Computed properties of BaLiAgGa (P21/m)

This crystal was modelled from BaCu2Ga (R-3m) by replacing Cu by Li, then making a 2 + 2 superlattice of Li and Ag (10-10) planes.

Method
VASP relaxed the cell in r2SCAN, with PBE PAW potentials (Li_sv, Ga_d, Ag, Ba_sv_GW), a 520 eV cutoff, Gaussian smearing of 0.1 eV. A copy was also relaxed with PBEsol (VASP) and the machine-learned potential SevenNet-l3i5.

Computing times, on virtual CPUs of a shared Intel Xeon server
Method | k-points | One run
r2SCAN (VASP) | 7×4×3 | not given
r2SCAN (GPAW) | 7×4×3 | 16 min on 8 CPUs
PBEsol (VASP) | 7×4×3 | not given
mBEEF (VASP) | 7×4×3 | not given
SevenNet-l3i5 | n/a | under 1 s on 1 CPU
One run is the wall time to compute the 16-atom cell from scratch, at fixed geometry with those k-points, plus any analysis of its bands, orbitals and charges, which differs between methods.

The density of states is a broadened average over interpolated bands, and can be 20% or more from the value at the Fermi level itself.

Structure
data_BaLiAgGa
_symmetry_space_group_name_H-M 'P21/m'
_symmetry_Int_Tables_number 11
_cell_length_a 7.85
_cell_length_b 4.609
_cell_length_c 12.127
_cell_angle_alpha 90
_cell_angle_beta 104.58
_cell_angle_gamma 90
loop_
_atom_site_label
_atom_site_fract_x
_atom_site_fract_y
_atom_site_fract_z
Ag1 0.7489 0.25 0.188
Li1 0.2452 0.25 0.6832
Ag2 0.5081 0.25 0.5727
Li2 0.9993 0.25 0.0667
Ga1 0.1366 0.25 0.88
Ga2 0.6156 0.25 0.3704
Ba1 0.1406 0.25 0.3699
Ba2 0.3891 0.75 0.1193

Properties
Method | Formation energy (eV/atom) | Volume per atom (Å³) | Bulk modulus (GPa) | Density of states within 0.4 eV of E_F (states/eV per atom)
r2SCAN | −0.297 | 26.54 | n/a | 0.55
PBEsol | −0.265 | 25.66 | n/a | 0.60
SevenNet-l3i5 | −0.303 | 26.76 | 35 | n/a

It has no band gap in r2SCAN.

Stability
At 0 K, SevenNet-l3i5 finds no imaginary vibration in a supercell of 64 atoms.